Trigonal RuBiO3 from first principles

RuBiO3 was derived from TiBiO3 (R-3; itself made from TiVO3 by substitution) by replacing Ti by Ru.

The geometry is from PBE+D3(BJ) (420 eV cutoff) under symmetry constraints. Single-point runs followed with r2SCAN+rVV10.

Computing times, on virtual CPUs of a shared Intel Xeon (Granite Rapids) server
Method | k-points | One run
PBE+D3(BJ) | 5×5×5 | 86 s on 1 CPU
r2SCAN+rVV10 | 5×5×5 | 5.6 min on 2 CPUs
HSE06 | 3×3×3 | 3.9 min on 2 CPUs
One run is the wall time to compute the 10-atom cell from scratch, at fixed geometry with those k-points, plus any analysis of its bands, orbitals and charges, which differs between methods.

A machine-learned potential finds that this structure, once disturbed, distorts and gains at least 30 meV per atom. Spin-orbit coupling is left out of the properties listed below, though the crystal holds Bi. Bulk RuBiO3 was computed with parallel spins. At its relaxed geometry under PBE+D3(BJ), the lower of two antiparallel starts ends within 15 meV per magnetic atom, so the true order is left open.

The crystal is trigonal (R-3). Its primitive cell in extended XYZ format, in Å:
10
Lattice="2.6318 1.5195 6.1058 -2.6318 1.5195 6.1058 0 -3.039 6.1058" pbc="T T T"
O 0.944 -1.658 10.301
O -1.908 0.012 10.301
O 0.964 1.647 10.301
O -0.964 -1.647 8.017
O 1.908 -0.012 8.017
O -0.944 1.658 8.017
Ru 0 0 15.28
Ru 0 0 3.037
Bi 0 0 11.316
Bi 0 0 7.001

Property | PBE+D3(BJ) | r2SCAN+rVV10
Band gap (eV) | 0.00 | 0.29
Formation energy (eV/atom) | −0.879 | n/a
Spin moment per atom (μB) | 0.20 | 0.20
Volume per atom (Å³) | 14.65 | n/a
Highest TO phonon at Γ (cm⁻¹) | 497 | n/a

It has no band gap in PBE+D3(BJ). The machine-learned potential SevenNet-0+D3(BJ) has no result, as it relaxes the crystal to another structure.

At 0 K, PBE+D3(BJ) finds it unstable, with imaginary vibration at the zone centre (down to 101i cm⁻¹).